Relaxed structures: Cd2SnSi2O8

One point defect at a time was put into Cd2SnSi2O8: O interstitial; Sn interstitial. The perfect cell has 26 atoms. Its lattice was held, and the atoms relaxed.

Cd2SnSi2O8 (C2/m), relaxed in r2SCAN (VASP):
{"group": "C2/m", "cell": {"a": 13.263, "b": 3.077, "c": 10.039, "beta": 124.08}, "sites": [["Cd", "4i", 0.2341, 0, 0.6473], ["O", "4i", 0.0314, 0.5, 0.8805], ["O", "4i", 0.0684, 0, 0.6996], ["O", "4i", 0.1271, 0.5, 0.4462], ["O", "4i", 0.1719, 0, 0.1734], ["Si", "4i", 0.0124, 0.5, 0.7054], ["Sn", "2a", 0, 0, 0]]}

Cd2SnSi2O8 (C2/m), relaxed in PBEsol (VASP):
{"group": "C2/m", "cell": {"a": 13.244, "b": 3.082, "c": 10.058, "beta": 124.33}, "sites": [["Cd", "4i", 0.2355, 0, 0.6474], ["O", "4i", 0.0325, 0.5, 0.8813], ["O", "4i", 0.0693, 0, 0.6995], ["O", "4i", 0.1286, 0.5, 0.448], ["O", "4i", 0.1734, 0, 0.1736], ["Si", "4i", 0.0127, 0.5, 0.705], ["Sn", "2a", 0, 0, 0]]}

A neutral O interstitial in Cd2SnSi2O8 (C2/m), 26-atom cell, relaxed in r2SCAN (VASP):
27
Lattice="0 -6.1535 0 6.631 -1.5384 0.0974 0.8839 1.5384 8.3289" pbc="T T T"
Sn 0.138 -3.08 0.015
Sn 0.047 -0.01 0.099
O 5.589 -3.085 1.043
O 5.604 -6.149 1.093
O 1.368 -3.094 1.515
O 1.306 -0.002 1.586
Si 4.908 -3.065 2.529
Si 4.892 -6.154 2.572
O 4.141 -4.6 2.596
O 4.122 -1.542 2.578
Cd 1.698 -4.632 3.042
Cd 1.713 -1.547 3.035
O 5.944 -3.038 3.746
O 5.849 -6.158 3.862
O 1.686 -3.109 4.693
O 2.156 -0.007 4.767
Cd 6.496 -1.545 5.405
Cd 5.988 -4.513 5.45
O 3.661 -4.48 5.829
Si 2.766 -3.104 5.906
O 3.59 -1.7 5.917
Si 3.187 -0.016 6.157
O 6.382 -3.026 6.962
O 5.984 -0.004 6.995
O 1.916 -3.184 7.34
O 4.546 -0.001 7.433
O 2.014 0.079 7.377

A neutral O interstitial in Cd2SnSi2O8 (C2/m), 26-atom cell, relaxed in PBEsol (VASP):
27
Lattice="0 -6.1645 0 6.6215 -1.5411 0.0756 0.8554 1.5411 8.3164" pbc="T T T"
Sn 0.141 -3.086 0.014
Sn 0.048 -0.01 0.105
O 5.567 -3.092 1.015
O 5.586 -6.159 1.071
O 1.381 -3.1 1.512
O 1.329 -0.003 1.58
Si 4.888 -3.069 2.514
Si 4.871 -6.164 2.56
O 4.117 -4.607 2.58
O 4.095 -1.544 2.56
Cd 1.67 -4.642 3.035
Cd 1.689 -1.55 3.03
O 5.934 -3.038 3.736
O 5.832 -6.169 3.859
O 1.651 -3.118 4.667
O 2.13 -0.007 4.743
Cd 5.973 -4.517 5.423
Cd 6.494 -1.545 5.385
O 3.648 -4.49 5.802
Si 2.744 -3.113 5.883
O 3.572 -1.706 5.891
Si 3.174 -0.018 6.14
O 6.332 -3.025 6.933
O 5.932 0 6.958
O 1.894 -3.192 7.327
O 4.517 -0.007 7.408
O 1.989 0.08 7.363

A neutral Sn interstitial in Cd2SnSi2O8 (C2/m), 26-atom cell, relaxed in r2SCAN (VASP):
27
Lattice="0 -6.1535 0 6.631 -1.5384 0.0974 0.8839 1.5384 8.3289" pbc="T T T"
Sn 0.487 -6.194 0.171
O 5.317 -3.076 0.99
O 5.11 -6.135 1.07
O 0.929 -3.126 1.408
O 2.715 -6.083 2.045
Si 4.313 -6.041 2.575
Si 4.938 -3.063 2.616
O 4.056 -1.713 2.709
Cd 1.268 -4.677 2.876
O 4.055 -4.361 2.903
Cd 1.668 -1.639 2.87
O 6.148 -3 3.666
O 5.512 -6.151 3.776
O 1.658 -3.148 4.573
O 1.568 0.015 4.613
Cd 6.003 -4.626 5.323
Cd 5.972 -1.489 5.403
O 3.438 -1.546 5.716
Si 2.654 -3.091 5.825
Si 2.589 -0.047 5.824
O 3.383 -4.666 5.903
O 5.868 -3.105 6.872
O 6.363 -6.103 7.08
O 1.802 -0.167 7.246
O 1.911 -2.969 7.259
Sn 7.161 -3.157 8.343
Sn 4.739 -0.003 8.375

A neutral Sn interstitial in Cd2SnSi2O8 (C2/m), 26-atom cell, relaxed in PBEsol (VASP):
27
Lattice="0 -6.1645 0 6.6215 -1.5411 0.0756 0.8554 1.5411 8.3164" pbc="T T T"
Sn 0.462 -6.195 0.198
O 5.105 -6.16 1.043
O 5.278 -3.088 0.971
O 0.936 -3.124 1.403
O 2.689 -6.105 1.97
Si 4.297 -6.07 2.552
Si 4.903 -3.08 2.606
O 4.019 -1.717 2.713
Cd 1.289 -4.672 2.862
O 4.01 -4.387 2.898
Cd 1.637 -1.622 2.859
O 5.52 -6.168 3.746
O 6.126 -3.018 3.658
O 1.655 -3.143 4.552
O 1.57 0.025 4.58
Cd 6.003 -4.646 5.297
Cd 5.968 -1.491 5.373
O 3.434 -1.54 5.723
Si 2.646 -3.09 5.824
Si 2.579 -0.038 5.819
O 3.379 -4.669 5.911
O 5.826 -3.111 6.827
O 6.313 -6.117 7.035
O 1.775 -0.159 7.242
O 1.89 -2.974 7.263
Sn 7.119 -3.158 8.306
Sn 4.669 0 8.327
